HfZrN2 (P321)

This crystal was derived from ZrO (P-62m) by replacing O by N, then replacing 50% of the Zr by Hf in an ordered pattern.

Method
We optimised the atoms and lattice with plane-wave r2SCAN in VASP, keeping the symmetry. We then ran the hybrid HSE06 (VASP) on the result. For comparison we relaxed it with the machine-learned potential PET-OMat-S.

Computing times, on virtual CPUs of a shared Intel Xeon server
Method | k-points | One run
r2SCAN (VASP) | 7×7×6 | 2.7 min on 4 CPUs
v2-sregTM (VASP) | 7×7×6 | 3.5 min on 2 CPUs
HSE06 (VASP) | 6×6×6 | 49 min on 16 CPUs
PET-OMat-S | n/a | under 1 s on 1 CPU
One run is the wall time to compute the 12-atom cell from scratch, at fixed geometry with those k-points, plus any analysis of its bands, orbitals and charges, which differs between methods. HSE06 (VASP) takes its exact exchange from every second k-point along each axis.

HSE06 tends to make a metal's bands too wide and its moments too large, so a GGA is often nearer to measurement. The density of states is a broadened average over interpolated bands, and can be 20% or more from the value at the Fermi level itself.

Structure
The crystal is trigonal (P321). Its primitive cell in extended XYZ format, in Å:
12
Lattice="5.4276 0 0 -2.7138 4.7004 0 0 0 6.0733" pbc="T T T"
N 2.235 0 0
N 2.15 0 3.037
N 1.596 2.765 0
N 1.639 2.838 3.037
N -1.118 1.936 0
N -1.075 1.862 3.037
Zr 0 0 0
Zr 0 3.134 4.553
Zr 2.714 1.567 1.521
Hf 0 0 3.037
Hf 0 3.134 1.512
Hf 2.714 1.567 4.562

Stability
At 0 K, PET-OMat-S finds no imaginary vibration in a supercell of 48 atoms. Its r2SCAN energy of mixing from ZrN and HfN in the P-62m structure is +4 meV/atom.

Properties
Property | r2SCAN | HSE06 | PET-OMat-S
Formation energy (eV/atom) | −1.702 | n/a | −1.574
Volume per atom (Å³) | 12.91 | n/a | 12.99
Bulk modulus (GPa) | n/a | n/a | 216
Density of states within 0.4 eV of E_F (states/eV per atom) | 0.51 | 0.40 | n/a

It has no band gap in r2SCAN, and the states at the Fermi level are mainly Zr d and Hf d. It has none in HSE06 either.